Crystal record: BaPdBN (P4/nmm)

This crystal was built from CaPdBN (P4/nmm) by replacing Ca by Ba.

VASP relaxed the cell in r2SCAN, with PBE PAW potentials (B, N, Pd, Ba_sv_GW), a 520 eV cutoff, Gaussian smearing of 0.1 eV. That geometry also served for the hybrid HSE06 (VASP). A copy was also relaxed with PBEsol (VASP) and the machine-learned potential PET-OMat-S.

Computing times, on virtual CPUs of a shared Intel Xeon server
Method | k-points | One run
r2SCAN (VASP) | 9×9×5 | not given
r2SCAN (GPAW) | 9×9×5 | 2.7 min on 8 CPUs
PBEsol (VASP) | 9×9×5 | not given
TPSS (Quantum ESPRESSO) | 9×9×5 | not given
HSE06 (VASP) | 8×8×6 | not given
PET-OMat-S | n/a | under 1 s on 1 CPU
One run is the wall time to compute the 8-atom cell from scratch, at fixed geometry with those k-points, plus any analysis of its bands, orbitals and charges, which differs between methods. HSE06 (VASP) takes its exact exchange from every second k-point along each axis.

HSE06 tends to make a metal's bands too wide and its moments too large, so a GGA is often nearer to measurement. The density of states is a broadened average over interpolated bands, and can be 20% or more from the value at the Fermi level itself.

Property | r2SCAN | HSE06 | PBEsol | PET-OMat-S
Formation energy (eV/atom) | −0.911 | n/a | −0.851 | −0.791
Volume per atom (Å³) | 16.50 | n/a | 15.93 | 16.84
Bulk modulus (GPa) | n/a | n/a | n/a | 93
Density of states at E_F (states/eV per atom) | 0.14 | 0.06 | 0.16 | n/a

It has no band gap in r2SCAN. It has none in HSE06 either.

At 0 K, PET-OMat-S finds no imaginary vibration in a supercell of 32 atoms.

The crystal is tetragonal (P4/nmm). Its primitive cell in extended XYZ format, in Å:
8
Lattice="0 -2.8644 2.8644 0 2.8644 2.8644 -8.0457 0 0" pbc="T T T"
B -6.896 -1.432 1.432
B -1.15 1.432 1.432
N -5.536 -1.432 1.432
N -2.509 1.432 1.432
Ba -2.648 -1.432 1.432
Ba -5.398 1.432 1.432
Pd 0 0 0
Pd 0 0 2.864